Relaxed structures: Cs2RbAsF6

In Cs2RbAsF6, every As atom was replaced by P or Sb. Each began in the structure of Cs2RbAsF6, and the atoms and the lattice relaxed within its symmetry.

Cs2RbAsF6 (Fm-3m), relaxed in SOGGA (VASP):
{"group": "Fm-3m", "cell": {"a": 9.383}, "sites": [["As", "4b", 0, 0, 0.5], ["Cs", "8c", 0.25, 0.25, 0.25], ["F", "24e", 0, 0, 0.2812], ["Rb", "4a", 0, 0, 0]]}

Cs2RbAsF6 (Fm-3m), relaxed in HSE12s+SOC (our DFT code):
{"group": "Fm-3m", "cell": {"a": 9.459}, "sites": [["As", "4b", 0, 0, 0.5], ["Cs", "8c", 0.25, 0.25, 0.25], ["F", "24e", 0, 0, 0.2838], ["Rb", "4a", 0, 0, 0]]}

Cs2RbAsF6 (Fm-3m), relaxed in LDA (SIESTA):
{"group": "Fm-3m", "cell": {"a": 9.118}, "sites": [["As", "4b", 0, 0, 0.5], ["Cs", "8c", 0.25, 0.25, 0.25], ["F", "24e", 0, 0, 0.2762], ["Rb", "4a", 0, 0, 0]]}

Cs2RbPF6 (Fm-3m), unstable to distortion according to a learned potential, relaxed in PBEsol (our DFT code):
{"group": "Fm-3m", "cell": {"a": 9.263}, "sites": [["Cs", "8c", 0.25, 0.25, 0.25], ["F", "24e", 0, 0, 0.2862], ["P", "4b", 0, 0, 0.5], ["Rb", "4a", 0, 0, 0]]}

Cs2RbPF6 (Fm-3m), unstable to distortion according to a learned potential, relaxed in SOGGA (VASP):
{"group": "Fm-3m", "cell": {"a": 9.25}, "sites": [["Cs", "8c", 0.25, 0.25, 0.25], ["F", "24e", 0, 0, 0.2862], ["P", "4b", 0, 0, 0.5], ["Rb", "4a", 0, 0, 0]]}

Cs2RbPF6 (Fm-3m), unstable to distortion according to a learned potential, relaxed in HSE06 (our DFT code):
{"group": "Fm-3m", "cell": {"a": 9.375}, "sites": [["Cs", "8c", 0.25, 0.25, 0.25], ["F", "24e", 0, 0, 0.2889], ["P", "4b", 0, 0, 0.5], ["Rb", "4a", 0, 0, 0]]}

Cs2RbPF6 (Fm-3m), unstable to distortion according to a learned potential, relaxed in HSE12s+SOC (our DFT code):
{"group": "Fm-3m", "cell": {"a": 9.325}, "sites": [["Cs", "8c", 0.25, 0.25, 0.25], ["F", "24e", 0, 0, 0.2889], ["P", "4b", 0, 0, 0.5], ["Rb", "4a", 0, 0, 0]]}

Cs2RbPF6 (Fm-3m), unstable to distortion according to a learned potential, relaxed in LDA (SIESTA):
{"group": "Fm-3m", "cell": {"a": 8.997}, "sites": [["Cs", "8c", 0.25, 0.25, 0.25], ["F", "24e", 0, 0, 0.2813], ["P", "4b", 0, 0, 0.5], ["Rb", "4a", 0, 0, 0]]}

Cs2RbSbF6 (Fm-3m), unstable to distortion according to a learned potential, relaxed in r2SCAN (our DFT code):
{"group": "Fm-3m", "cell": {"a": 9.701}, "sites": [["Cs", "8c", 0.25, 0.25, 0.25], ["F", "24e", 0, 0, 0.2739], ["Rb", "4a", 0, 0, 0], ["Sb", "4b", 0, 0, 0.5]]}

Cs2RbSbF6 (Fm-3m), unstable to distortion according to a learned potential, relaxed in SOGGA (VASP):
{"group": "Fm-3m", "cell": {"a": 9.648}, "sites": [["Cs", "8c", 0.25, 0.25, 0.25], ["F", "24e", 0, 0, 0.2738], ["Rb", "4a", 0, 0, 0], ["Sb", "4b", 0, 0, 0.5]]}

Cs2RbSbF6 (Fm-3m), unstable to distortion according to a learned potential, relaxed in HSE12s+SOC (our DFT code):
{"group": "Fm-3m", "cell": {"a": 9.737}, "sites": [["Cs", "8c", 0.25, 0.25, 0.25], ["F", "24e", 0, 0, 0.2757], ["Rb", "4a", 0, 0, 0], ["Sb", "4b", 0, 0, 0.5]]}

Cs2RbSbF6 (Fm-3m), unstable to distortion according to a learned potential, relaxed in LDA (SIESTA):
{"group": "Fm-3m", "cell": {"a": 9.368}, "sites": [["Cs", "8c", 0.25, 0.25, 0.25], ["F", "24e", 0, 0, 0.2682], ["Rb", "4a", 0, 0, 0], ["Sb", "4b", 0, 0, 0.5]]}

Cs2RbPF6 (Fm-3m), held on the lattice of Cs2RbAsF6, relaxed in r2SCAN (our DFT code):
{"group": "Fm-3m", "cell": {"a": 9.431}, "sites": [["Cs", "8c", 0.25, 0.25, 0.25], ["F", "24e", 0, 0, 0.2883], ["P", "4b", 0, 0, 0.5], ["Rb", "4a", 0, 0, 0]]}

Cs2RbPF6 (Fm-3m), held on the lattice of Cs2RbAsF6, relaxed in PBEsol (our DFT code):
{"group": "Fm-3m", "cell": {"a": 9.396}, "sites": [["Cs", "8c", 0.25, 0.25, 0.25], ["F", "24e", 0, 0, 0.2882], ["P", "4b", 0, 0, 0.5], ["Rb", "4a", 0, 0, 0]]}

Cs2RbPF6 (Fm-3m), held on the lattice of Cs2RbAsF6, relaxed in SOGGA (VASP):
{"group": "Fm-3m", "cell": {"a": 9.383}, "sites": [["Cs", "8c", 0.25, 0.25, 0.25], ["F", "24e", 0, 0, 0.2883], ["P", "4b", 0, 0, 0.5], ["Rb", "4a", 0, 0, 0]]}

Cs2RbPF6 (Fm-3m), held on the lattice of Cs2RbAsF6, relaxed in HSE06 (our DFT code):
{"group": "Fm-3m", "cell": {"a": 9.509}, "sites": [["Cs", "8c", 0.25, 0.25, 0.25], ["F", "24e", 0, 0, 0.291], ["P", "4b", 0, 0, 0.5], ["Rb", "4a", 0, 0, 0]]}

Cs2RbPF6 (Fm-3m), held on the lattice of Cs2RbAsF6, relaxed in HSE12s+SOC (our DFT code):
{"group": "Fm-3m", "cell": {"a": 9.459}, "sites": [["Cs", "8c", 0.25, 0.25, 0.25], ["F", "24e", 0, 0, 0.291], ["P", "4b", 0, 0, 0.5], ["Rb", "4a", 0, 0, 0]]}

Cs2RbPF6 (Fm-3m), held on the lattice of Cs2RbAsF6, relaxed in LDA (SIESTA):
{"group": "Fm-3m", "cell": {"a": 9.12}, "sites": [["Cs", "8c", 0.25, 0.25, 0.25], ["F", "24e", 0, 0, 0.2829], ["P", "4b", 0, 0, 0.5], ["Rb", "4a", 0, 0, 0]]}
